Relaxed structures: AuTl2

One point defect at a time was put into AuTl2: Au vacancy; C interstitial. The perfect cell has 24 atoms. Its lattice was held, and the atoms relaxed.

AuTl2 (I4/mcm), relaxed in r2SCAN:
{"group": "I4/mcm", "cell": {"a": 7.339, "c": 5.697}, "sites": [["Au", "4a", 0, 0, 0.25], ["Tl", "8h", 0.1545, 0.3455, 0.5]]}

A neutral Au vacancy in AuTl2 (I4/mcm), 24-atom cell, relaxed in r2SCAN:
{"group": "I422", "cell": {"a": 10.378, "c": 11.395}, "sites": [["Au", "2b", 0, 0, 0.5], ["Au", "4c", 0, 0.5, 0], ["Au", "4d", 0, 0.5, 0.25], ["Au", "4e", 0, 0, 0.2423], ["Tl", "16k", 0.0922, 0.2437, 0.8786], ["Tl", "16k", 0.0943, 0.2492, 0.3736]]}

A neutral Au vacancy in AuTl2 (I4/mcm), 24-atom cell, relaxed in PBEsol:
{"group": "I422", "cell": {"a": 10.172, "c": 11.261}, "sites": [["Au", "2b", 0, 0, 0.5], ["Au", "4c", 0, 0.5, 0], ["Au", "4d", 0, 0.5, 0.25], ["Au", "4e", 0, 0, 0.2438], ["Tl", "16k", 0.0919, 0.2434, 0.8785], ["Tl", "16k", 0.0951, 0.2493, 0.3739]]}

A neutral C interstitial in AuTl2 (I4/mcm), 24-atom cell, relaxed in r2SCAN:
25
Lattice="-7.3386 0 5.6973 -7.3386 0 -5.6973 0 -7.3386 5.6973" pbc="T T T"
Au -7.336 -0.003 -4.019
Au -7.444 -0.128 -1.348
C -7.008 -6.525 -0.165
Tl -8.408 -4.616 -0.155
Tl -6.134 -2.463 0.027
Tl -9.845 -1.2 0.005
Tl -2.603 -1.196 -0.038
Au -11.039 -3.674 1.321
Au -3.722 -3.718 1.359
Tl -9.909 -6.185 2.687
Tl -8.536 -2.761 2.717
Tl -1.154 -2.587 2.734
Tl -12.12 -1.119 2.798
Tl -6.156 -4.821 2.851
Tl -4.785 -1.135 2.898
Au -7.527 -0.464 4.013
Au -11.112 -3.676 4.166
Au -3.65 -3.653 4.198
Tl -11.995 -6.236 5.597
Tl -4.792 -6.206 5.616
Tl -8.57 -4.826 5.584
Tl -6.267 -2.618 5.722
Au -7.275 -7.216 7.044
Tl -9.862 -6.198 8.508
Tl -6.217 -4.84 8.519

A neutral C interstitial in AuTl2 (I4/mcm), 24-atom cell, relaxed in PBEsol:
25
Lattice="-7.1926 0 5.6303 -7.1926 0 -5.6303 0 -7.1926 5.6303" pbc="T T T"
Au -7.219 -0.07 -4.036
Au -7.277 -0.106 -1.366
C -6.839 -6.328 -0.177
Tl -8.302 -4.526 -0.125
Tl -6.032 -2.434 0.013
Tl -9.66 -1.166 -0.01
Tl -2.543 -1.161 -0.037
Au -10.817 -3.604 1.327
Au -3.639 -3.611 1.355
Tl -9.705 -6.071 2.692
Tl -8.347 -2.7 2.678
Tl -1.129 -2.56 2.728
Tl -6.048 -4.766 2.81
Tl -11.877 -1.095 2.769
Tl -4.687 -1.106 2.839
Au -7.361 -0.428 3.965
Au -10.87 -3.596 4.134
Au -3.599 -3.593 4.158
Tl -8.374 -4.71 5.531
Tl -11.722 -6.083 5.556
Tl -4.703 -6.096 5.567
Tl -6.123 -2.563 5.644
Au -7.173 -7.104 6.94
Tl -9.674 -6.072 8.409
Tl -6.093 -4.759 8.422
